Relaxed structures: AuInS2

In AuInS2, every In atom was replaced by Ga, Y, Tl or Bi. Each began in the structure of AuInS2, and the atoms and the lattice relaxed within its symmetry.

AuInS2 (P3m1), unstable to distortion according to a learned potential, relaxed in PBE+D3(BJ) (VASP):
{"group": "P3m1", "cell": {"a": 4.13, "c": 6.672}, "sites": [["Au", "1c", "2/3", "1/3", 0.4437], ["In", "1b", "1/3", "2/3", 0.027], ["S", "1b", "1/3", "2/3", 0.4], ["S", "1c", "2/3", "1/3", 0.8794]]}

AuGaS2 (P3m1), unstable to distortion according to a learned potential, relaxed in PBE+D3(BJ) (VASP):
{"group": "P3m1", "cell": {"a": 3.832, "c": 6.694}, "sites": [["Au", "1c", "2/3", "1/3", 0.5198], ["Ga", "1b", "1/3", "2/3", 0.0168], ["S", "1b", "1/3", "2/3", 0.3437], ["S", "1c", "2/3", "1/3", 0.8696]]}

AuYS2 (P3m1), relaxed in PBE+D3(BJ) (VASP):
{"group": "P3m1", "cell": {"a": 4.395, "c": 5.631}, "sites": [["Au", "1c", "2/3", "1/3", 0.353], ["S", "1b", "1/3", "2/3", 0.4802], ["S", "1c", "2/3", "1/3", 0.9002], ["Y", "1b", "1/3", "2/3", 0.0167]]}

AuBiS2 (P3m1), unstable to distortion according to a learned potential, relaxed in PBE+D3(BJ) (VASP):
{"group": "P3m1", "cell": {"a": 4.189, "c": 6.91}, "sites": [["Au", "1c", "2/3", "1/3", 0.4257], ["Bi", "1b", "1/3", "2/3", 0.039], ["S", "1b", "1/3", "2/3", 0.4372], ["S", "1c", "2/3", "1/3", 0.8481]]}

AuBiS2 (P3m1), held on the lattice of AuInS2, relaxed in PBE+D3(BJ) (VASP):
{"group": "P3m1", "cell": {"a": 4.13, "c": 6.669}, "sites": [["Au", "1c", "2/3", "1/3", 0.4117], ["Bi", "1b", "1/3", "2/3", 0.0417], ["S", "1b", "1/3", "2/3", 0.4552], ["S", "1c", "2/3", "1/3", 0.8414]]}
